Trigonal Be2YNbSiGe from first principles

Be2YNbSiGe was derived from Be2YNbSi2 (P-3m1; itself made from ZrBeSi by substitution) by making a 1 + 1 superlattice of Si and Ge (0001) planes (on the ordered crystal's own axes).

How was it computed?
The DFT code relaxed the cell in PBE, with the DFT code's soft PAW datasets, plane waves to 420 eV, Gaussian smearing of 0.1 eV. A copy was also relaxed with the machine-learned potential PET-OMAD-S and r2SCAN.

Computing times, on virtual CPUs of a shared Intel Xeon (Granite Rapids) server
Method | k-points | One run
PBE | 11×11×5 | 35 s on 1 CPU
r2SCAN | 11×11×5 | 35 s on 1 CPU
PET-OMAD-S | n/a | under 1 s on 1 CPU
One run is the wall time to compute the 6-atom cell from scratch, at fixed geometry with those k-points, plus any analysis of its bands, orbitals and charges, which differs between methods.

The density of states is a broadened average over interpolated bands, and can be 20% or more from the value at the Fermi level itself. The k-mesh alone can make changes of about 3% in the density of states, so its trend here is hardly resolved.

What does the calculation predict?
Property | PBE | PET-OMAD-S | r2SCAN
Formation energy (eV/atom) | −0.523 | −0.575 | −0.565
Volume per atom (Å³) | 15.31 | 14.89 | 15.23
Bulk modulus (GPa) | n/a | 125 | n/a
Density of states within 0.4 eV of E_F (states/eV per atom) | 0.25 | n/a | 0.22

It has no band gap in PBE.

What is known of its stability?
At 0 K, PET-OMAD-S finds no imaginary vibration in a supercell of 24 atoms.

Where are the atoms?
The crystal is trigonal (P3m1). Its primitive cell in extended XYZ format, in Å:
6
Lattice="3.766 0 0 -1.883 3.2615 0 0 0 7.4806" pbc="T T T"
Be 1.883 1.087 5.356
Be 0 2.174 2.173
Ge 1.883 1.087 1.964
Si 0 2.174 5.473
Y 0 0 7.438
Nb 0 0 3.778